Relaxed structures: Mg2GaSbN4

In Mg2GaSbN4, one Ga atom in 4 was replaced by Co, Hg or Pb. All runs used one cell of 32 atoms, in which the atoms and the lattice relaxed.

Mg2GaSbN4 (Pmn21), relaxed in SG4 (VASP):
{"group": "Pmn2_1", "cell": {"a": 6.539, "b": 5.878, "c": 5.331}, "sites": [["Ga", "2a", 0, 0.662, 0.5041], ["Mg", "4b", 0.2497, 0.8345, 0.9993], ["N", "2a", 0, 0.3503, 0.3803], ["N", "2a", 0, 0.6582, 0.8689], ["N", "4b", 0.2472, 0.8252, 0.3925], ["Sb", "2a", 0, 0.3429, 0.0045]]}

Mg2GaSbN4 (Pmn21), relaxed in r2SCAN+rVV10 (our DFT code):
{"group": "Pmn2_1", "cell": {"a": 6.536, "b": 5.861, "c": 5.327}, "sites": [["Ga", "2a", 0, 0.6626, 0.5043], ["Mg", "4b", 0.2497, 0.8345, 0.9993], ["N", "2a", 0, 0.35, 0.3787], ["N", "2a", 0, 0.6568, 0.8696], ["N", "4b", 0.2481, 0.8245, 0.3927], ["Sb", "2a", 0, 0.3422, 0.0048]]}

Co substituting for Ga in Mg2GaSbN4 (Pmn21), 1 in 4, spin-polarized, relaxed in r2SCAN (our DFT code):
32
Lattice="0 -5.8622 -5.3394 0 5.8572 -5.3339 6.5678 -0.0025 -5.3366" pbc="T T T"
Mg 4.929 0.972 -13.34
N 3.287 -2.056 -11.317
N 4.916 1.021 -11.239
Mg 1.641 -0.971 -10.685
Mg 4.934 -0.984 -10.67
Ga 3.285 1.969 -10.646
N 3.281 -3.861 -8.7
N 3.286 1.999 -8.697
N 0 2.075 -8.657
N 4.926 -1.052 -8.562
N 1.622 -1.033 -8.58
N 4.946 4.827 -8.578
Ga 0 -1.982 -7.989
Sb 3.268 -2.015 -7.976
Mg 1.639 0.975 -8.003
Mg 4.928 0.961 -8.011
Sb 3.3 3.845 -7.973
N 3.28 -2.054 -5.981
N 0 -2.013 -6.041
N 0 3.858 -6.049
N 1.657 -4.829 -5.915
N 1.652 1.024 -5.902
N 4.911 1.031 -5.912
Sb 0 -3.858 -5.319
Mg 1.634 -0.981 -5.333
Mg 4.927 -0.969 -5.348
Sb 0 2.007 -5.318
Ga 3.282 1.972 -5.309
N 0 2.044 -3.321
N 1.642 -1.05 -3.226
Co 0 -1.944 -2.658
Mg 1.639 0.963 -2.675

Co substituting for Ga in Mg2GaSbN4 (Pmn21), 1 in 4, spin-polarized, relaxed in PBEsol (our DFT code):
32
Lattice="0 -5.8706 -5.3375 0 5.8697 -5.3364 6.5615 -0.0005 -5.3369" pbc="T T T"
Mg 4.926 0.979 -13.339
N 3.284 -2.058 -11.312
N 4.908 1.021 -11.239
Mg 1.638 -0.967 -10.689
Mg 4.932 -0.983 -10.666
Ga 3.283 1.977 -10.648
N 3.279 -3.869 -8.7
N 3.283 2.001 -8.7
N 4.936 -1.054 -8.557
N 1.616 -1.028 -8.584
N 0 2.106 -8.645
N 4.945 4.842 -8.584
Ga 0 -1.985 -7.991
Sb 3.266 -2.018 -7.976
Mg 1.636 0.98 -8.002
Mg 4.926 0.963 -8.012
Sb 3.296 3.852 -7.976
N 0 3.866 -6.073
N 3.278 -2.058 -5.975
N 0 -2.012 -6.047
N 1.658 -4.837 -5.914
N 1.653 1.022 -5.902
N 4.904 1.033 -5.913
Mg 4.924 -0.967 -5.352
Sb 0 -3.857 -5.315
Mg 1.63 -0.982 -5.329
Sb 0 2.014 -5.321
Ga 3.278 1.977 -5.311
N 0 2.051 -3.319
N 1.626 -1.053 -3.22
Co 0 -1.943 -2.656
Mg 1.635 0.963 -2.675

Co substituting for Ga in Mg2GaSbN4 (Pmn21), 1 in 4, spin-polarized, relaxed in r2SCAN+rVV10 (our DFT code):
32
Lattice="0 -5.851 -5.3262 0 5.846 -5.3207 6.5538 -0.0025 -5.3235" pbc="T T T"
Mg 4.919 0.969 -13.307
N 3.28 -2.052 -11.286
N 4.905 1.018 -11.212
Mg 1.637 -0.968 -10.659
Mg 4.923 -0.98 -10.644
Ga 3.278 1.964 -10.62
N 3.274 -3.856 -8.677
N 3.279 1.992 -8.674
N 1.618 -1.03 -8.561
N 0 2.072 -8.631
N 4.936 4.819 -8.558
N 4.916 -1.049 -8.542
Ga 0 -1.977 -7.97
Sb 3.261 -2.012 -7.956
Mg 1.635 0.971 -7.984
Mg 4.918 0.957 -7.992
Sb 3.293 3.837 -7.953
N 0 -2.007 -6.025
N 3.273 -2.05 -5.963
N 0 3.853 -6.034
N 1.654 -4.82 -5.902
N 1.649 1.021 -5.889
N 4.9 1.028 -5.899
Sb 0 -3.85 -5.305
Mg 1.631 -0.978 -5.32
Mg 4.916 -0.966 -5.335
Sb 0 2.004 -5.306
Ga 3.275 1.966 -5.296
N 0 2.04 -3.31
N 1.638 -1.047 -3.219
Co 0 -1.938 -2.653
Mg 1.635 0.96 -2.668

Hg substituting for Ga in Mg2GaSbN4 (Pmn21), 1 in 4, spin-polarized, relaxed in r2SCAN (our DFT code):
32
Lattice="0 -5.9138 -5.3612 0 5.9141 -5.3612 6.6678 0.0001 -5.3612" pbc="T T T"
Mg 4.987 0.964 -13.413
N 3.324 -2.081 -11.389
N 4.993 1.049 -11.3
Mg 4.982 -0.994 -10.764
Mg 1.717 -0.962 -10.694
Ga 3.336 2 -10.7
N 3.35 -3.87 -8.751
N 3.318 2.044 -8.751
N 4.745 -0.9 -8.697
N 0 1.857 -8.739
N 1.611 -1.074 -8.583
N 5.056 4.84 -8.583
Mg 1.681 0.964 -8.052
Ga 0 -2.02 -8.006
Sb 3.281 -2.03 -8.022
Mg 4.956 1.013 -8.041
Sb 3.387 3.884 -8.022
N 0 -2.067 -6.029
N 3.344 -2.082 -6.028
N 1.701 -4.877 -5.946
N 1.675 1.049 -5.939
N 4.967 1.037 -5.946
N 0 3.903 -5.799
Mg 1.686 -0.994 -5.403
Sb 0 -3.949 -5.345
Mg 4.951 -0.963 -5.333
Sb 0 1.965 -5.303
Ga 3.332 2 -5.339
N 1.923 -0.9 -3.336
N 0 2.028 -3.303
Hg 0 -1.839 -2.773
Mg 1.712 1.013 -2.68

Hg substituting for Ga in Mg2GaSbN4 (Pmn21), 1 in 4, spin-polarized, relaxed in PBEsol (our DFT code):
32
Lattice="0 -5.9106 -5.3633 0 5.9304 -5.3849 6.6449 0.0099 -5.3741" pbc="T T T"
Mg 4.966 0.991 -13.438
N 3.311 -2.064 -11.409
N 4.976 1.07 -11.329
Mg 4.971 -0.968 -10.788
Mg 1.694 -0.952 -10.712
Ga 3.329 2.023 -10.733
N 3.339 -3.859 -8.77
N 0 1.888 -8.771
N 3.306 2.061 -8.781
N 4.75 -0.891 -8.727
N 1.607 -1.052 -8.599
N 5.038 4.869 -8.61
Mg 1.679 0.981 -8.064
Mg 4.944 1.025 -8.064
Ga 0 -2.013 -8.027
Sb 3.28 -2.015 -8.036
Sb 3.365 3.906 -8.047
N 0 -2.053 -6.056
N 1.698 -4.878 -5.951
N 3.333 -2.074 -6.035
N 4.947 1.043 -5.962
N 1.669 1.06 -5.955
N 0 3.91 -5.853
Sb 0 -3.93 -5.367
Mg 1.674 -0.978 -5.414
Ga 3.316 2.013 -5.358
Mg 4.951 -0.962 -5.338
Sb 0 2.002 -5.312
N 1.895 -0.901 -3.353
N 0 2.035 -3.304
Hg 0 -1.867 -2.714
Mg 1.701 1.015 -2.69

Hg substituting for Ga in Mg2GaSbN4 (Pmn21), 1 in 4, spin-polarized, relaxed in r2SCAN+rVV10 (our DFT code):
32
Lattice="0 -5.9017 -5.3456 0 5.903 -5.3469 6.6527 0.0007 -5.3462" pbc="T T T"
Mg 4.974 0.961 -13.376
N 3.316 -2.076 -11.353
N 4.981 1.047 -11.27
Mg 1.713 -0.958 -10.665
Mg 4.971 -0.989 -10.735
Ga 3.328 1.995 -10.671
N 3.342 -3.864 -8.725
N 4.735 -0.896 -8.674
N 0 1.856 -8.708
N 3.31 2.038 -8.726
N 1.607 -1.07 -8.561
N 5.046 4.832 -8.561
Ga 0 -2.015 -7.983
Sb 3.274 -2.026 -7.999
Mg 1.679 0.96 -8.029
Mg 4.946 1.011 -8.019
Sb 3.378 3.877 -8
N 0 -2.06 -6.01
N 3.336 -2.077 -6.007
N 1.697 -4.867 -5.929
N 1.672 1.046 -5.923
N 4.956 1.035 -5.93
N 0 3.897 -5.788
Mg 1.681 -0.99 -5.388
Sb 0 -3.939 -5.328
Mg 4.94 -0.959 -5.319
Sb 0 1.962 -5.291
Ga 3.324 1.994 -5.325
N 1.918 -0.896 -3.328
N 0 2.024 -3.292
Hg 0 -1.835 -2.762
Mg 1.706 1.011 -2.673

Pb substituting for Ga in Mg2GaSbN4 (Pmn21), 1 in 4, relaxed in r2SCAN (our DFT code):
32
Lattice="0 -5.8982 -5.4004 0 5.9072 -5.4103 6.6864 0.0045 -5.4053" pbc="T T T"
Mg 5.002 0.973 -13.514
N 3.318 -2.065 -11.494
N 5.018 1.076 -11.397
Mg 4.981 -0.97 -10.887
Ga 3.351 2.006 -10.794
Mg 1.703 -0.968 -10.731
N 0 1.88 -8.854
N 3.37 -3.848 -8.83
N 4.759 -0.898 -8.812
N 3.316 2.055 -8.835
N 1.613 -1.055 -8.625
N 5.074 4.848 -8.629
Ga 0 -2.013 -8.058
Sb 3.282 -2.009 -8.084
Mg 1.684 0.968 -8.109
Mg 4.949 1.025 -8.11
Sb 3.404 3.894 -8.089
N 0 -2.059 -6.071
N 3.368 -2.069 -6.089
N 1.714 -4.879 -5.999
N 4.972 1.024 -6.004
N 1.668 1.072 -5.992
N 0 3.9 -5.866
Mg 1.705 -0.975 -5.482
Sb 0 -3.955 -5.435
Ga 3.335 2.002 -5.389
Mg 4.983 -0.972 -5.326
Sb 0 1.99 -5.311
N 1.927 -0.902 -3.407
N 0 2.009 -3.303
Pb 0 -1.903 -2.709
Mg 1.737 1.02 -2.705

Pb substituting for Ga in Mg2GaSbN4 (Pmn21), 1 in 4, relaxed in PBEsol (our DFT code):
32
Lattice="0 -5.911 -5.4019 0 5.9171 -5.4085 6.681 0.003 -5.4052" pbc="T T T"
Mg 4.996 0.971 -13.512
N 3.316 -2.073 -11.488
N 5.011 1.072 -11.395
Mg 4.981 -0.975 -10.888
Ga 3.348 2.009 -10.793
Mg 1.704 -0.969 -10.734
N 3.367 -3.862 -8.832
N 4.775 -0.907 -8.806
N 0 1.887 -8.849
N 3.314 2.052 -8.835
N 1.611 -1.055 -8.627
N 5.07 4.859 -8.63
Ga 0 -2.018 -8.06
Sb 3.282 -2.019 -8.084
Mg 1.685 0.968 -8.107
Mg 4.949 1.025 -8.108
Sb 3.399 3.895 -8.087
N 0 -2.062 -6.075
N 3.365 -2.076 -6.083
N 1.717 -4.891 -6
N 4.964 1.023 -6.003
N 1.67 1.069 -5.99
N 0 3.911 -5.879
Mg 1.7 -0.978 -5.483
Sb 0 -3.961 -5.439
Ga 3.333 2.005 -5.388
Mg 4.977 -0.972 -5.329
Sb 0 1.996 -5.313
N 1.906 -0.91 -3.401
N 0 2.019 -3.3
Pb 0 -1.919 -2.711
Mg 1.732 1.022 -2.703

Pb substituting for Ga in Mg2GaSbN4 (Pmn21), 1 in 4, relaxed in SG4 (VASP):
32
Lattice="0 -5.9052 -5.3928 0 5.9097 -5.3977 6.6708 0.0022 -5.3953" pbc="T T T"
Mg 4.987 0.966 -13.486
N 3.311 -2.071 -11.459
N 5 1.068 -11.376
Mg 4.974 -0.975 -10.871
Ga 3.343 2.004 -10.774
Mg 1.702 -0.967 -10.714
N 3.363 -3.867 -8.817
N 4.777 -0.906 -8.793
N 0 1.883 -8.827
N 3.308 2.04 -8.819
N 1.606 -1.051 -8.613
N 5.065 4.856 -8.615
Sb 3.279 -2.02 -8.07
Mg 1.683 0.964 -8.091
Mg 4.942 1.022 -8.093
Sb 3.392 3.888 -8.072
Ga 0 -2.016 -8.046
N 0 -2.054 -6.065
N 3.36 -2.074 -6.064
N 1.719 -4.888 -5.993
N 4.952 1.019 -5.995
N 1.671 1.065 -5.981
N 0 3.914 -5.869
Mg 1.697 -0.977 -5.475
Sb 0 -3.958 -5.432
Ga 3.327 2.002 -5.378
Mg 4.968 -0.969 -5.319
Sb 0 1.994 -5.303
N 1.893 -0.908 -3.398
N 0 2.017 -3.285
Pb 0 -1.92 -2.706
Mg 1.729 1.019 -2.698

Pb substituting for Ga in Mg2GaSbN4 (Pmn21), 1 in 4, relaxed in r2SCAN+rVV10 (our DFT code):
32
Lattice="0 -5.8859 -5.3871 0 5.8947 -5.3967 6.6713 0.0044 -5.3919" pbc="T T T"
Mg 4.991 0.97 -13.48
N 3.31 -2.061 -11.463
N 5.006 1.073 -11.37
Mg 4.971 -0.967 -10.863
Ga 3.344 2 -10.768
Mg 1.701 -0.964 -10.704
N 3.363 -3.843 -8.807
N 4.751 -0.895 -8.793
N 0 1.877 -8.829
N 3.308 2.047 -8.812
N 1.609 -1.052 -8.603
N 5.063 4.839 -8.608
Sb 3.276 -2.006 -8.064
Mg 1.681 0.965 -8.088
Mg 4.939 1.021 -8.09
Sb 3.395 3.885 -8.069
Ga 0 -2.008 -8.038
N 0 -2.054 -6.055
N 3.361 -2.065 -6.071
N 1.712 -4.87 -5.985
N 4.959 1.02 -5.99
N 1.665 1.068 -5.978
N 0 3.895 -5.85
Mg 1.701 -0.972 -5.471
Sb 0 -3.948 -5.422
Ga 3.327 1.995 -5.376
Mg 4.971 -0.968 -5.312
Sb 0 1.986 -5.298
N 1.921 -0.9 -3.401
N 0 2.004 -3.291
Pb 0 -1.897 -2.702
Mg 1.733 1.017 -2.698
